Trigonal Sn7Ge4C from first principles

Sn7Ge4C was derived from Sn7Ge4Si (P3m1; itself made from Sn by substitution) by replacing Si by C.

Method
Structure relaxed by r2SCAN in the program VASP. Also run on that structure: the hybrid HSE06 (VASP). Relaxed separately: PBEsol (GPAW) and the machine-learned potential PET-OMat-S.

Computing times, on virtual CPUs of a shared AMD EPYC server
Method | k-points | One run
r2SCAN (VASP) | 8×8×2 | not given
PBEsol (GPAW) | 8×8×2 | 2.9 min on 6 CPUs
MS2 (VASP) | 8×8×2 | not given
HSE06 (VASP) | 8×8×2 | not given
PET-OMat-S | n/a | under 1 s on 1 CPU
One run is the wall time to compute the 12-atom cell from scratch, at fixed geometry with those k-points, plus any analysis of its bands, orbitals and charges, which differs between methods. HSE06 (VASP) takes its exact exchange from every second k-point along each axis.

A machine-learned potential finds that this structure, once disturbed, distorts and gains at least 116 meV per atom. The formation energy's elemental references include diamond-cubic C. HSE06 tends to make a metal's bands too wide and its moments too large, so a GGA is often nearer to measurement. The density of states is a broadened average over interpolated bands, and can be 20% or more from the value at the Fermi level itself.

Structure
The crystal is trigonal (P3m1). Its primitive cell in fractional coordinates:
a, b, c = 4.293, 4.293, 21.19 Å; α, β, γ = 90°, 90°, 120°
C 0.6667 0.3333 0.4662
Ge 0.3333 0.6667 0.4444
Ge 0 0 0.6132
Ge 0.3333 0.6667 0.7809
Ge 0.6667 0.3333 0.949
Sn 0.6667 0.3333 0.0732
Sn 0 0 0.1296
Sn 0 0 0.2619
Sn 0.3333 0.6667 0.3187
Sn 0.6667 0.3333 0.5695
Sn 0 0 0.7376
Sn 0.3333 0.6667 0.9057

Stability
At 0 K, PET-OMat-S finds it unstable against strain. In r2SCAN it is unstable against its elements.

Properties
Property | Method and value
Formation energy (eV/atom) | r2SCAN gives 0.403, PBEsol gives 0.387, PET-OMat-S gives 0.380
Volume per atom (Å³) | r2SCAN gives 28.19, PBEsol gives 27.72, PET-OMat-S gives 29.24
Density of states within 0.4 eV of E_F (states/eV per atom) | r2SCAN gives 0.18, HSE06 gives 0.13, PBEsol gives 0.22

It has no band gap in r2SCAN. It has none in HSE06 either.